Computed properties of ZrCoSi4 (Amm2)

This crystal was built from TiNiSi4 (Amm2; itself made from TiSi2 by substitution) by replacing Ni by Pt, then replacing Ti by Zr, then replacing Pt by Co.

How was it computed?
Structure relaxed by PBEsol in the program VASP. Relaxed separately: the machine-learned potential PET-OMat-S.

Computing times, on virtual CPUs of a shared server
Method | k-points | One run
PBEsol (VASP) | 11×9×11 | 3.7 min on 2 CPUs
r2SCAN (VASP) | 11×9×11 | 13 min on 4 CPUs
PET-OMat-S | n/a | under 1 s on 1 CPU
One run is the wall time to compute the 6-atom cell from scratch, at fixed geometry with those k-points, plus any analysis of its bands, orbitals and charges, which differs between methods.

A machine-learned potential finds that this structure, once disturbed, distorts and gains at least 27 meV per atom. The density of states is a broadened average over interpolated bands, and can be 20% or more from the value at the Fermi level itself. The properties listed below are for a state with no moment on Co.

Where are the atoms?
The crystal is orthorhombic (Amm2). Its primitive cell in extended XYZ format, in Å:
6
Lattice="0 -3.5374 0 3.6752 0 0 0 1.7687 6.4239" pbc="T T T"
Si 1.838 0 5.418
Si 0 -1.769 0.529
Si 1.838 -1.769 3.488
Si 0 0 3.427
Zr 1.838 0 1.331
Co 0 -1.769 5.078

What does the calculation predict?
Property | Method and value
Formation energy (eV/atom) | PBEsol gives −0.418, PET-OMat-S gives −0.326
Volume per atom (Å³) | PBEsol gives 13.92, PET-OMat-S gives 14.29
Density of states at E_F (states/eV per atom) | PBEsol gives 0.55

It has no band gap in PBEsol.

What is known of its stability?
At 0 K, PET-OMat-S finds it unstable, with imaginary vibration at the zone centre (down to 32i cm⁻¹).